Relaxed structures: Nb3Al5

In Nb3Al5, every Nb atom was replaced by Mo or Ta. Each began in the structure of Nb3Al5, and the atoms and the lattice relaxed within its symmetry.

Nb3Al5 (P4/mmm), relaxed in PBE (GPAW):
{"group": "P4/mmm", "cell": {"a": 3.966, "c": 8.372}, "sites": [["Al", "1a", 0, 0, 0], ["Al", "4i", 0, 0.5, 0.2506], ["Nb", "1b", 0, 0, 0.5], ["Nb", "1c", 0.5, 0.5, 0], ["Nb", "1d", 0.5, 0.5, 0.5]]}

Nb3Al5 (P4/mmm), relaxed in LDA (SIESTA):
{"group": "P4/mmm", "cell": {"a": 3.901, "c": 8.256}, "sites": [["Al", "1a", 0, 0, 0], ["Al", "4i", 0, 0.5, 0.2496], ["Nb", "1b", 0, 0, 0.5], ["Nb", "1c", 0.5, 0.5, 0], ["Nb", "1d", 0.5, 0.5, 0.5]]}

Mo3Al5 (P4/mmm), unstable to distortion according to a learned potential, relaxed in PBEsol (our DFT code):
{"group": "P4/mmm", "cell": {"a": 3.793, "c": 8.313}, "sites": [["Al", "1a", 0, 0, 0], ["Al", "4i", 0, 0.5, 0.2515], ["Mo", "1b", 0, 0, 0.5], ["Mo", "1c", 0.5, 0.5, 0], ["Mo", "1d", 0.5, 0.5, 0.5]]}

Mo3Al5 (P4/mmm), unstable to distortion according to a learned potential, relaxed in LDA (SIESTA):
{"group": "P4/mmm", "cell": {"a": 3.768, "c": 8.268}, "sites": [["Al", "1a", 0, 0, 0], ["Al", "4i", 0, 0.5, 0.2507], ["Mo", "1b", 0, 0, 0.5], ["Mo", "1c", 0.5, 0.5, 0], ["Mo", "1d", 0.5, 0.5, 0.5]]}

Ta3Al5 (P4/mmm), relaxed in LDA (SIESTA):
{"group": "P4/mmm", "cell": {"a": 3.902, "c": 8.191}, "sites": [["Al", "1a", 0, 0, 0], ["Al", "4i", 0, 0.5, 0.2498], ["Ta", "1b", 0, 0, 0.5], ["Ta", "1c", 0.5, 0.5, 0], ["Ta", "1d", 0.5, 0.5, 0.5]]}

Mo3Al5 (P4/mmm), held on the lattice of Nb3Al5, relaxed in PBEsol (our DFT code):
{"group": "P4/mmm", "cell": {"a": 3.934, "c": 8.303}, "sites": [["Al", "1a", 0, 0, 0], ["Al", "4i", 0, 0.5, 0.2537], ["Mo", "1b", 0, 0, 0.5], ["Mo", "1c", 0.5, 0.5, 0], ["Mo", "1d", 0.5, 0.5, 0.5]]}

Mo3Al5 (P4/mmm), held on the lattice of Nb3Al5, relaxed in PBE (GPAW):
{"group": "P4/mmm", "cell": {"a": 3.966, "c": 8.372}, "sites": [["Al", "1a", 0, 0, 0], ["Al", "4i", 0, 0.5, 0.2537], ["Mo", "1b", 0, 0, 0.5], ["Mo", "1c", 0.5, 0.5, 0], ["Mo", "1d", 0.5, 0.5, 0.5]]}

Mo3Al5 (P4/mmm), held on the lattice of Nb3Al5, relaxed in r2SCAN (our DFT code):
{"group": "P4/mmm", "cell": {"a": 3.96, "c": 8.296}, "sites": [["Al", "1a", 0, 0, 0], ["Al", "4i", 0, 0.5, 0.2523], ["Mo", "1b", 0, 0, 0.5], ["Mo", "1c", 0.5, 0.5, 0], ["Mo", "1d", 0.5, 0.5, 0.5]]}

Mo3Al5 (P4/mmm), held on the lattice of Nb3Al5, relaxed in LDA (SIESTA):
{"group": "P4/mmm", "cell": {"a": 3.901, "c": 8.255}, "sites": [["Al", "1a", 0, 0, 0], ["Al", "4i", 0, 0.5, 0.2527], ["Mo", "1b", 0, 0, 0.5], ["Mo", "1c", 0.5, 0.5, 0], ["Mo", "1d", 0.5, 0.5, 0.5]]}
